Crystal record: In4B2N3P3 (P3m1)

This crystal was modelled from Al4B2N3As3 (P3m1; itself made from AlN by substitution) by replacing As by P, then replacing Al by In.

How was it computed?
VASP relaxed the cell in rev-vdW-DF2, with PBE PAW potentials (B, N, P, In_d), a 520 eV cutoff, Gaussian smearing of 0.1 eV.

Computing times, on virtual CPUs of a shared server
Method | k-points | One run
rev-vdW-DF2 (VASP) | 11×11×2 | 4 min on 12 CPUs
SCAN (VASP) | 11×11×2 | 22 min on 4 CPUs
One run is the wall time to compute the 12-atom cell from scratch, at fixed geometry with those k-points, plus any analysis of its bands, orbitals and charges, which differs between methods.

A machine-learned potential finds that this structure, once disturbed, distorts and gains at least 252 meV per atom. The density of states is a broadened average over interpolated bands, and can be 20% or more from the value at the Fermi level itself. The formation energy's elemental references include orthorhombic P.

What does the calculation predict?
Method | Formation energy (eV/atom) | Volume per atom (Å³) | Density of states within 0.4 eV of E_F (states/eV per atom)
rev-vdW-DF2 | 0.174 | 15.99 | 0.20

It has no band gap in rev-vdW-DF2, and the states at the Fermi level are mainly P p and In p.

What is known of its stability?
In rev-vdW-DF2 it is unstable against its elements.

Where are the atoms?
The crystal is trigonal (P3m1). Its primitive cell in extended XYZ format, in Å:
12
Lattice="3.2571 0 0 -1.6286 2.8208 0 0 0 20.8786" pbc="T T T"
B 0 1.881 8.403
B 1.629 0.94 10.571
N 1.629 0.94 12.015
N 0 1.881 9.967
N 0 1.881 15.064
In 1.629 0.94 5.166
In 0 1.881 12.976
In 1.629 0.94 16.06
In 0 1.881 0.374
P 1.629 0.94 7.701
P 0 1.881 3.37
P 1.629 0.94 18.595